Relaxed structures: KO

Superlattices of KO and RbO were built with (001) interfaces. Each has n planes of K and then n of Rb, and n was varied. Each stands free: its atoms and lattice relaxed, so the two kinds of layer share one in-plane lattice. The two pure crystals are given unstrained, in the same structure.

KO (Cmce), relaxed in r2SCAN (VASP):
{"group": "Cmce", "cell": {"a": 6.707, "b": 6.968, "c": 6.456}, "sites": [["K", "8e", 0.25, 0.1591, 0.75], ["O", "8f", 0, 0.0879, 0.4308]]}

KO (Cmce), relaxed in mBEEF (VASP):
{"group": "Cmce", "cell": {"a": 6.798, "b": 7.063, "c": 6.557}, "sites": [["K", "8e", 0.25, 0.1601, 0.75], ["O", "8f", 0, 0.0872, 0.4308]]}

KO (Cmce), relaxed in WC (SIESTA):
{"group": "Cmce", "cell": {"a": 6.651, "b": 6.916, "c": 6.384}, "sites": [["K", "8e", 0.25, 0.1586, 0.75], ["O", "8f", 0, 0.088, 0.4295]]}

RbKO2 (Aem2), 1 + 1 superlattice, relaxed in PBEsol (VASP):
{"group": "Aem2", "cell": {"a": 6.606, "b": 6.86, "c": 7.089}, "sites": [["K", "4b", 0.5, 0, 0.4109], ["O", "4c", 0.1962, 0.25, 0.3352], ["O", "4c", 0.3319, 0.25, 0.1653], ["Rb", "4a", 0, 0, 0.0886]]}

RbKO2 (Aem2), 1 + 1 superlattice, relaxed in mBEEF (VASP):
{"group": "Aem2", "cell": {"a": 6.738, "b": 6.992, "c": 7.248}, "sites": [["K", "4b", 0.5, 0, 0.4113], ["O", "4c", 0.1969, 0.25, 0.3347], ["O", "4c", 0.3326, 0.25, 0.1654], ["Rb", "4a", 0, 0, 0.0887]]}

RbKO2 (Aem2), 1 + 1 superlattice, relaxed in WC (SIESTA):
{"group": "Aem2", "cell": {"a": 6.544, "b": 6.817, "c": 7.078}, "sites": [["K", "4b", 0.5, 0, 0.4101], ["O", "4c", 0.1949, 0.25, 0.3358], ["O", "4c", 0.3337, 0.25, 0.1647], ["Rb", "4a", 0, 0, 0.0894]]}

RbKO2 (C2/m), 2 + 2 superlattice, relaxed in PBEsol (VASP):
{"group": "C2/m", "cell": {"a": 7.091, "b": 6.858, "c": 13.209, "beta": 90.03}, "sites": [["K", "8j", 0.1587, 0.2504, 0.1185], ["O", "4i", 0.083, 0.5, 0.2704], ["O", "4i", 0.0843, 0, 0.9653], ["O", "4i", 0.0854, 0, 0.4668], ["O", "4i", 0.0869, 0.5, 0.7974], ["Rb", "8j", 0.1634, 0.2497, 0.6315]]}

RbKO2 (C2/m), 2 + 2 superlattice, relaxed in WC (SIESTA):
{"group": "C2/m", "cell": {"a": 7.083, "b": 6.816, "c": 13.079, "beta": 90.05}, "sites": [["K", "8j", 0.1577, 0.2505, 0.1185], ["O", "4i", 0.0833, 0.5, 0.2712], ["O", "4i", 0.0847, 0, 0.9644], ["O", "4i", 0.0863, 0, 0.4661], ["O", "4i", 0.0878, 0.5, 0.7983], ["Rb", "8j", 0.1626, 0.2496, 0.6315]]}

RbO (Cmce), relaxed in r2SCAN (VASP):
{"group": "Cmce", "cell": {"a": 7.087, "b": 7.307, "c": 6.835}, "sites": [["O", "8f", 0, 0.0835, 0.4342], ["Rb", "8e", 0.25, 0.162, 0.75]]}

RbO (Cmce), relaxed in PBEsol (VASP):
{"group": "Cmce", "cell": {"a": 7.024, "b": 7.246, "c": 6.79}, "sites": [["O", "8f", 0, 0.0828, 0.4337], ["Rb", "8e", 0.25, 0.1629, 0.75]]}

RbO (Cmce), relaxed in mBEEF (VASP):
{"group": "Cmce", "cell": {"a": 7.171, "b": 7.426, "c": 6.94}, "sites": [["O", "8f", 0, 0.0825, 0.434], ["Rb", "8e", 0.25, 0.1624, 0.75]]}

RbO (Cmce), relaxed in WC (SIESTA):
{"group": "Cmce", "cell": {"a": 6.967, "b": 7.227, "c": 6.721}, "sites": [["O", "8f", 0, 0.0835, 0.432], ["Rb", "8e", 0.25, 0.1623, 0.75]]}
